Computed properties of PdNiS2 (Pmm2)

This crystal was derived from PdPtS2 (Pmm2; itself made from PtS by substitution) by replacing Pt by Ni.

Method
The geometry is from PBEsol (VASP, 500 eV cutoff) under symmetry constraints. Single-point runs followed with r2SCAN (VASP). Values from the machine-learned potential PET-OMat-S follow a separate relaxation.

Computing times, on virtual CPUs of a shared server
Method | k-points | One run
PBEsol (VASP) | 11×6×6 | 2.6 min on 2 CPUs
r2SCAN (VASP) | 11×6×6 | 5.4 min on 6 CPUs
PET-OMat-S | n/a | under 1 s on 1 CPU
One run is the wall time to compute the 8-atom cell from scratch, at fixed geometry with those k-points, plus any analysis of its bands, orbitals and charges, which differs between methods.

The density of states is a broadened average over interpolated bands, and can be 20% or more from the value at the Fermi level itself. The orbitals' densities at the program's own Fermi level add up to more than the PBEsol density of states. Two such values in three are over 10% too low, and some by half. The properties listed below are for a state with no moment on Ni. The formation energy's elemental references include the S8 molecule.

Structure
The crystal is orthorhombic, Pmm2 (No. 25), with a = 3.365 Å, b = 5.914 Å, c = 6.767 Å. Its sites are S 2g (0, 0.261, 0.014), 2g (0, 0.241, 0.486); Pd 1c (1/2, 0, 0.024), 1b (0, 1/2, 0.746); Ni 1b (0, 1/2, 0.255), 1c (1/2, 0, 0.476).

Properties
Property | PBEsol | PET-OMat-S | r2SCAN
Formation energy (eV/atom) | −0.386 | −0.356 | n/a
Volume per atom (Å³) | 16.84 | 17.54 | n/a
Bulk modulus (GPa) | n/a | 97 | n/a
Density of states at E_F (states/eV per atom) | 0.26 | n/a | 0.15

It has no band gap in PBEsol, and the states at the Fermi level are mainly Ni d and Pd d.

Stability
At 0 K, PET-OMat-S finds no imaginary vibration in a supercell of 16 atoms.